Relaxed structures: ZnTiO3

The crystal structure of ZnTiO3 was changed from R-3 to Cmc21 or R3c. The composition was held, and the atoms and the lattice relaxed within each structure's symmetry.

ZnTiO3 (R-3), relaxed in r2SCAN (our DFT code):
{"group": "R-3", "cell": {"a": 5.071, "c": 13.873}, "sites": [["O", "18f", 0.0163, 0.6461, 0.9209], ["Ti", "6c", 0, 0, 0.3542], ["Zn", "6c", 0, 0, 0.1394]]}

ZnTiO3 (R-3), relaxed in SOGGA (VASP):
{"group": "R-3", "cell": {"a": 5.06, "c": 13.806}, "sites": [["O", "18f", 0.0172, 0.3709, 0.9208], ["Ti", "6c", 0, 0, 0.3539], ["Zn", "6c", 0, 0, 0.1396]]}

ZnTiO3 (R-3), relaxed in r2SCAN+rVV10 (our DFT code):
{"group": "R-3", "cell": {"a": 5.061, "c": 13.812}, "sites": [["O", "18f", 0.0167, 0.3702, 0.9207], ["Ti", "6c", 0, 0, 0.3542], ["Zn", "6c", 0, 0, 0.1394]]}

ZnTiO3 (Cmc21), relaxed in r2SCAN (our DFT code):
{"group": "Cmc2_1", "cell": {"a": 3.021, "b": 13.705, "c": 5.093}, "sites": [["O", "4a", 0, 0.0963, 0.6512], ["O", "4a", 0, 0.2449, 0.3387], ["O", "4a", 0, 0.4191, 0.7191], ["Ti", "4a", 0, 0.3268, 0.9815], ["Zn", "4a", 0, 0.0456, 0.0009]]}

ZnTiO3 (Cmc21), relaxed in PBEsol (our DFT code):
{"group": "Cmc2_1", "cell": {"a": 3.012, "b": 13.657, "c": 5.091}, "sites": [["O", "4a", 0, 0.0958, 0.6505], ["O", "4a", 0, 0.2457, 0.3413], ["O", "4a", 0, 0.4177, 0.7173], ["Ti", "4a", 0, 0.3263, 0.9817], ["Zn", "4a", 0, 0.0458, 0.0005]]}

ZnTiO3 (Cmc21), relaxed in SOGGA (VASP):
{"group": "Cmc2_1", "cell": {"a": 3.008, "b": 13.637, "c": 5.09}, "sites": [["O", "4a", 0, 0.097, 0.6512], ["O", "4a", 0, 0.2457, 0.3386], ["O", "4a", 0, 0.4194, 0.7202], ["Ti", "4a", 0, 0.326, 0.982], ["Zn", "4a", 0, 0.0446, 0.9994]]}

ZnTiO3 (Cmc21), relaxed in r2SCAN+rVV10 (our DFT code):
{"group": "Cmc2_1", "cell": {"a": 3.014, "b": 13.633, "c": 5.082}, "sites": [["O", "4a", 0, 0.0966, 0.6509], ["O", "4a", 0, 0.2457, 0.3381], ["O", "4a", 0, 0.4195, 0.7196], ["Ti", "4a", 0, 0.3265, 0.9824], ["Zn", "4a", 0, 0.0456, 0.0004]]}

ZnTiO3 (R3c), relaxed in r2SCAN (our DFT code):
{"group": "R3c", "cell": {"a": 5.083, "c": 13.751}, "sites": [["O", "18b", 0.0429, 0.3434, 0.2835], ["Ti", "6a", 0, 0, 0.221], ["Zn", "6a", 0, 0, 0.0006]]}

ZnTiO3 (R3c), relaxed in SOGGA (VASP):
{"group": "R3c", "cell": {"a": 5.071, "c": 13.689}, "sites": [["O", "18b", 0.0443, 0.344, 0.2839], ["Ti", "6a", 0, 0, 0.2202], ["Zn", "6a", 0, 0, 0.0002]]}
